Relaxed structures: Au2SnSb

In Au2SnSb, every Au atom was replaced by Cu, Ag or In. Each began in the structure of Au2SnSb, and the atoms and the lattice relaxed within its symmetry.

Cu2SnSb (R3m), relaxed in PBEsol:
{"group": "R3m", "cell": {"a": 4.002, "c": 16.793}, "sites": [["Cu", "3a", 0, 0, 0.0033], ["Cu", "3a", 0, 0, 0.161], ["Sb", "3a", 0, 0, 0.5882], ["Sn", "3a", 0, 0, 0.4109]]}

Ag2SnSb (R3m), relaxed in PBEsol:
{"group": "R3m", "cell": {"a": 4.369, "c": 16.96}, "sites": [["Ag", "3a", 0, 0, 0.168], ["Ag", "3a", 0, 0, 0.9985], ["Sb", "3a", 0, 0, 0.5876], ["Sn", "3a", 0, 0, 0.4093]]}

In2SnSb (R3m), relaxed in PBEsol:
{"group": "R3m", "cell": {"a": 4.372, "c": 20.631}, "sites": [["In", "3a", 0, 0, 0.1674], ["In", "3a", 0, 0, 0.9971], ["Sb", "3a", 0, 0, 0.583], ["Sn", "3a", 0, 0, 0.4159]]}

Cu2SnSb (R3m), held on the lattice of Au2SnSb, relaxed in r2SCAN:
{"group": "R3m", "cell": {"a": 4.176, "c": 18.795}, "sites": [["Cu", "3a", 0, 0, 0.0207], ["Cu", "3a", 0, 0, 0.1619], ["Sb", "3a", 0, 0, 0.5675], ["Sn", "3a", 0, 0, 0.4133]]}

Cu2SnSb (R3m), held on the lattice of Au2SnSb, relaxed in PBEsol:
{"group": "R3m", "cell": {"a": 4.132, "c": 18.736}, "sites": [["Cu", "3a", 0, 0, 0.007], ["Cu", "3a", 0, 0, 0.1564], ["Sb", "3a", 0, 0, 0.586], ["Sn", "3a", 0, 0, 0.4141]]}
